Relaxed structures: ZrAuAl2

The outermost plane of Al on both faces of a (001) film of ZrAuAl2 was replaced by Ga, In or Sn. The film has 16 atoms in its cell. They relaxed, at the in-plane lattice that an earlier step gave it.

A (001) film of ZrAuAl2, about 13 Å thick (on the ordered crystal's own axes), relaxed in PBEsol:
16
Lattice="4.0895 0 0 -2.0447 5.1131 0 0 0 25.6611" pbc="T T F"
Al 0 3.877 6.571
Zr 0 0.523 7.786
Au 2.045 2.688 7.757
Al 0 3.735 9.145
Al 2.045 1.179 9.813
Au 0 2.237 11.201
Zr 2.045 4.418 11.173
Al 2.045 1.233 12.453
Al 0 3.88 13.208
Zr 0 0.695 14.488
Au 2.045 2.876 14.46
Al 0 3.934 15.849
Al 2.045 1.378 16.516
Au 0 2.426 17.904
Zr 2.045 4.59 17.875
Al 2.045 1.236 19.09

A (001) film of ZrAuAl2, about 13 Å thick (on the ordered crystal's own axes), relaxed in r2SCAN:
16
Lattice="4.0895 0 0 -2.0447 5.1131 0 0 0 25.6611" pbc="T T F"
Al 0 3.837 6.528
Zr 0 0.521 7.718
Au 2.045 2.676 7.719
Al 0 3.745 9.105
Al 2.045 1.186 9.79
Au 0 2.26 11.184
Zr 2.045 4.427 11.153
Al 2.045 1.231 12.438
Al 0 3.883 13.223
Zr 0 0.686 14.508
Au 2.045 2.853 14.477
Al 0 3.927 15.871
Al 2.045 1.369 16.556
Au 0 2.437 17.943
Zr 2.045 4.592 17.943
Al 2.045 1.276 19.133

A (001) film of ZrAuAl2, about 13 Å thick (on the ordered crystal's own axes), with Ga for the outermost Al, relaxed in PBEsol:
16
Lattice="4.0895 0 0 -2.0447 5.1131 0 0 0 25.5191" pbc="T T F"
Ga 0 4.032 6.513
Zr 0 0.521 7.705
Au 2.045 2.681 7.718
Al 0 3.718 9.067
Al 2.045 1.161 9.747
Au 0 2.229 11.134
Zr 2.045 4.407 11.097
Al 2.045 1.23 12.385
Al 0 3.883 13.134
Zr 0 0.706 14.423
Au 2.045 2.884 14.385
Al 0 3.952 15.772
Al 2.045 1.395 16.452
Au 0 2.432 17.801
Zr 2.045 4.592 17.814
Ga 2.045 1.082 19.006

A (001) film of ZrAuAl2, about 13 Å thick (on the ordered crystal's own axes), with Ga for the outermost Al, relaxed in r2SCAN:
16
Lattice="4.0895 0 0 -2.0447 5.1131 0 0 0 25.5191" pbc="T T F"
Ga 0 3.985 6.462
Zr 0 0.52 7.634
Au 2.045 2.669 7.683
Al 0 3.732 9.026
Al 2.045 1.17 9.725
Au 0 2.252 11.116
Zr 2.045 4.416 11.076
Al 2.045 1.229 12.37
Al 0 3.884 13.149
Zr 0 0.697 14.443
Au 2.045 2.861 14.403
Al 0 3.944 15.794
Al 2.045 1.381 16.493
Au 0 2.444 17.836
Zr 2.045 4.593 17.885
Ga 2.045 1.128 19.057

A (001) film of ZrAuAl2, about 13 Å thick (on the ordered crystal's own axes), with In for the outermost Al, relaxed in PBEsol:
16
Lattice="4.0895 0 0 -2.0447 5.1131 0 0 0 25.5191" pbc="T T F"
In 0 4.073 6.202
Zr 0 0.566 7.779
Au 2.045 2.68 7.755
Al 0 3.751 9.019
Al 2.045 1.162 9.782
Au 0 2.244 11.104
Zr 2.045 4.411 11.072
Al 2.045 1.24 12.398
Al 0 3.873 13.121
Zr 0 0.702 14.447
Au 2.045 2.869 14.415
Al 0 3.951 15.737
Al 2.045 1.362 16.5
Zr 2.045 4.547 17.74
Au 0 2.433 17.764
In 2.045 1.04 19.317

A (001) film of ZrAuAl2, about 13 Å thick (on the ordered crystal's own axes), with In for the outermost Al, relaxed in r2SCAN:
16
Lattice="4.0895 0 0 -2.0447 5.1131 0 0 0 25.5191" pbc="T T F"
In 0 4.029 6.135
Zr 0 0.58 7.714
Au 2.045 2.679 7.724
Al 0 3.778 8.975
Al 2.045 1.176 9.763
Au 0 2.272 11.085
Zr 2.045 4.423 11.053
Al 2.045 1.239 12.384
Al 0 3.874 13.135
Au 2.045 2.841 14.434
Zr 0 0.69 14.466
Al 0 3.937 15.756
Al 2.045 1.336 16.544
Au 0 2.434 17.795
Zr 2.045 4.533 17.805
In 2.045 1.085 19.384

A (001) film of ZrAuAl2, about 13 Å thick (on the ordered crystal's own axes), with Sn for the outermost Al, relaxed in PBEsol:
16
Lattice="4.0895 0 0 -2.0447 5.1131 0 0 0 25.5191" pbc="T T F"
Sn 0 3.78 6.223
Zr 0 0.554 7.753
Au 2.045 2.653 7.8
Al 0 3.761 9.001
Al 2.045 1.152 9.791
Zr 2.045 4.402 11.039
Au 0 2.234 11.105
Al 2.045 1.238 12.411
Al 0 3.875 13.108
Au 2.045 2.879 14.414
Zr 0 0.711 14.481
Al 0 3.961 15.728
Al 2.045 1.352 16.518
Au 0 2.46 17.719
Zr 2.045 4.559 17.766
Sn 2.045 1.333 19.296

A (001) film of ZrAuAl2, about 13 Å thick (on the ordered crystal's own axes), with Sn for the outermost Al, relaxed in r2SCAN:
16
Lattice="4.0895 0 0 -2.0447 5.1131 0 0 0 25.5191" pbc="T T F"
Sn 0 3.743 6.167
Zr 0 0.57 7.68
Au 2.045 2.665 7.784
Al 0 3.781 8.965
Al 2.045 1.167 9.772
Zr 2.045 4.413 11.026
Au 0 2.258 11.094
Al 2.045 1.233 12.396
Al 0 3.88 13.123
Au 2.045 2.855 14.425
Zr 0 0.7 14.494
Al 0 3.946 15.747
Al 2.045 1.332 16.554
Au 0 2.448 17.735
Zr 2.045 4.543 17.839
Sn 2.045 1.37 19.352
